Relaxed structures: Y3In4AlN8

A uniaxial stress strained Y3In4AlN8 along [100]. Positive strain is tensile. Indices refer to the conventional cell of the ordered crystal (C222). On the tetragonal axes of the simpler crystal in which Al and Y aren't told apart, [100] is of the type <110>. The atoms and the rest of the lattice relaxed, so that the only stress is the imposed one.

Y3In4AlN8 (C222), relaxed in PBEsol (VASP):
{"group": "C222", "cell": {"a": 6.639, "b": 9.226, "c": 6.663}, "sites": [["Al", "2c", 0, 0.5, 0.5], ["In", "2b", 0, 0.5, 0], ["In", "2d", 0, 0, 0.5], ["In", "4k", 0.25, 0.25, 0.2549], ["N", "4g", 0, 0.2504, 0], ["N", "4h", 0, 0.2722, 0.5], ["N", "8l", 0.2413, 0.4951, 0.266], ["Y", "2a", 0, 0, 0], ["Y", "4k", 0.25, 0.25, 0.7392]]}

Y3In4AlN8 (C222), +1.5% uniaxial strain along [100], relaxed in PBEsol (VASP):
{"group": "C222", "cell": {"a": 6.738, "b": 9.166, "c": 6.66}, "sites": [["Al", "2c", 0, 0.5, 0.5], ["In", "2b", 0, 0.5, 0], ["In", "2d", 0, 0, 0.5], ["In", "4k", 0.25, 0.25, 0.2546], ["N", "4g", 0, 0.2515, 0], ["N", "4h", 0, 0.2725, 0.5], ["N", "8l", 0.2429, 0.4949, 0.2654], ["Y", "2a", 0, 0, 0], ["Y", "4k", 0.25, 0.25, 0.7386]]}

Y3In4AlN8 (C222), +3% uniaxial strain along [100], relaxed in PBEsol (VASP):
{"group": "C222", "cell": {"a": 6.838, "b": 9.107, "c": 6.659}, "sites": [["Al", "2c", 0, 0.5, 0.5], ["In", "2b", 0, 0.5, 0], ["In", "2d", 0, 0, 0.5], ["In", "4k", 0.25, 0.25, 0.2542], ["N", "4g", 0, 0.2527, 0], ["N", "4h", 0, 0.2732, 0.5], ["N", "8l", 0.2449, 0.4946, 0.2647], ["Y", "2a", 0, 0, 0], ["Y", "4k", 0.25, 0.25, 0.738]]}

Y3In4AlN8 (C222), +4.5% uniaxial strain along [100], relaxed in PBEsol (VASP):
{"group": "C222", "cell": {"a": 6.937, "b": 9.049, "c": 6.661}, "sites": [["Al", "2c", 0, 0.5, 0.5], ["In", "2b", 0, 0.5, 0], ["In", "2d", 0, 0, 0.5], ["In", "4k", 0.25, 0.25, 0.2538], ["N", "4g", 0, 0.254, 0], ["N", "4h", 0, 0.2741, 0.5], ["N", "8l", 0.2474, 0.4944, 0.2638], ["Y", "2a", 0, 0, 0], ["Y", "4k", 0.25, 0.25, 0.7373]]}

Y3In4AlN8 (C222), +4.5% uniaxial strain along [100], other dimensions held, relaxed in PBEsol (VASP):
{"group": "C222", "cell": {"a": 6.937, "b": 9.226, "c": 6.663}, "sites": [["Al", "2c", 0, 0.5, 0.5], ["In", "2b", 0, 0.5, 0], ["In", "2d", 0, 0, 0.5], ["In", "4k", 0.25, 0.25, 0.2539], ["N", "4g", 0, 0.2527, 0], ["N", "4h", 0, 0.2749, 0.5], ["N", "8l", 0.2462, 0.4947, 0.2639], ["Y", "2a", 0, 0, 0], ["Y", "4k", 0.25, 0.25, 0.7378]]}
